Relaxed structures: AlAs

One point defect at a time was put into AlAs: Al interstitial; As interstitial; Cu interstitial. The perfect cell has 36 atoms. Its lattice was held, and the atoms relaxed.

A neutral As interstitial in AlAs (P63mc), 36-atom cell, spin-polarized, relaxed in PBEsol (GPAW):
37
Lattice="-6.0166 -6.5914 3.4737 -6.0166 6.5914 -3.4737 0 -6.5914 -6.9474" pbc="T T T"
As -5.972 -0.827 -8.17
Al -6.08 -3.269 -8.108
As -3.854 -4.58 -7.963
As -6.027 2.488 -5.977
Al -1.955 -6.572 -5.871
Al -5.966 -6.525 -5.861
Al -5.954 0.02 -5.851
Al -10.004 -6.565 -5.842
As -9.992 -4.089 -5.849
As -6.078 -4.069 -5.757
As -1.882 -4.104 -5.745
Al -4.076 -9.81 -4.669
As -7.979 -7.345 -4.695
As -3.976 -7.347 -4.691
Al -3.971 -3.322 -4.705
As -3.961 -0.87 -4.714
As -7.987 -0.755 -4.691
Al -7.908 -9.781 -4.562
Al -8.056 -3.218 -4.616
As -5.092 2.012 -3.161
Al -8.003 -6.574 -2.37
Al -3.968 -6.514 -2.38
As -4.006 -4.062 -2.358
Al -7.969 0.066 -2.382
As -8.035 -4.113 -2.333
Al -4.022 -0.158 -2.348
As -8.115 2.523 -2.337
Al -10.064 -3.189 -1.35
Al -5.936 -9.787 -1.244
As -5.967 -7.337 -1.225
Al -6.033 -3.304 -1.188
Al -1.956 -3.322 -1.215
As -6.048 -0.867 -1.179
As -1.943 -0.87 -1.219
As -9.985 -0.754 -1.222
Al -5.994 -6.574 1.11
As -6.042 -4.113 1.119

A neutral Cu interstitial in AlAs (P63mc), 36-atom cell, relaxed in PBEsol (GPAW):
{"group": "R3m", "cell": {"a": 12.033, "c": 19.774}, "sites": [["Al", "9b", 0.1078, 0.2156, 0.8323], ["Al", "9b", 0.1102, 0.5551, 0.8326], ["Al", "9b", 0.1109, 0.5554, 0.1678], ["Al", "9b", 0.2166, 0.1083, 0.3333], ["Al", "9b", 0.2206, 0.1103, 0.0015], ["Al", "9b", 0.2218, 0.1109, 0.6669], ["As", "9b", 0.1085, 0.5542, 0.7082], ["As", "9b", 0.109, 0.5545, 0.0432], ["As", "9b", 0.1111, 0.2222, 0.708], ["As", "9b", 0.2202, 0.4404, 0.8744], ["As", "9b", 0.222, 0.444, 0.2091], ["As", "9b", 0.2221, 0.4442, 0.5434], ["Cu", "3a", 0, 0, 0.2525]]}
